Computed properties of HfNi6Sn (P-6m2)

The starting structure is a calculated one from the Alexandria database (agm003771832).

The geometry is from r2SCAN (our DFT code, 500 eV cutoff) under symmetry constraints. Values from the hybrid HSE06 (our DFT code) and PBEsol (our DFT code) follow a separate relaxation.

Computing times, on virtual CPUs of a shared AMD EPYC server
Method | k-points | One run
r2SCAN (our DFT code) | 8×8×9 | 83 s on 1 CPU
PBEsol (our DFT code) | 8×8×9 | 47 s on 1 CPU
SCAN+rVV10 (VASP) | 8×8×9 | not given
r2SCAN+rVV10 (our DFT code) | 8×8×9 | 42 s on 1 CPU
HSE06 (our DFT code) | 7×7×7 | 56 s on 6 CPUs
HSE12 (our DFT code) | 7×7×7 | 64 s on 6 CPUs
One run is the wall time to compute the 8-atom cell from scratch, at fixed geometry with those k-points, plus any analysis of its bands, orbitals and charges, which differs between methods.

The properties listed below are for a state with no moment on Ni. The resistivity is only the part that phonons cause in a perfect, ordered crystal, by the Boltzmann equation with harmonic phonons and no thermal expansion. In tests, half of 74 compounds measured 1.1 to 2 times r2SCAN's value, or 1.2 to 2.1 times PBEsol's, in part from their defects. A quarter measured more, carbides often several times as much, and a few about a third less than was computed. Spin-orbit coupling is left out, and can matter with Hf: in tests with Ta, W, Re, Ir and Pt, leaving it out put the resistivity 4 to 36% low. The mean over directions is the inverse of the mean conductivity, and is near a polycrystal's value. HSE06 tends to make a metal's bands too wide and its moments too large, so a GGA is often nearer to measurement.

Property | r2SCAN | HSE06 | PBEsol
Formation energy (eV/atom) | −0.266 | −0.280 | −0.338
Volume per atom (Å³) | 12.55 | 12.54 | 12.43
Resistivity from phonons at 300 K (mean over directions), in μΩ cm | 27.4 | n/a | 26.4
Bulk modulus (GPa) | n/a | n/a | 196

It has no band gap in r2SCAN, and the states at the Fermi level are mainly Ni d. It has none in HSE06 or HSE12 either.

At 0 K, r2SCAN finds no imaginary vibration in a supercell of 96 atoms.

The crystal is hexagonal (P-6m2). Its primitive cell in fractional coordinates:
a, b, c = 5.239, 5.239, 4.223 Å; α, β, γ = 90°, 90°, 120°
Ni 0.5078 0.4922 0
Ni 0.9843 0.4922 0
Ni 0.5078 0.0157 0
Ni 0.8239 0.1761 0.5
Ni 0.3522 0.1761 0.5
Ni 0.8239 0.6478 0.5
Sn 0.3333 0.6667 0.5
Hf 0 0 0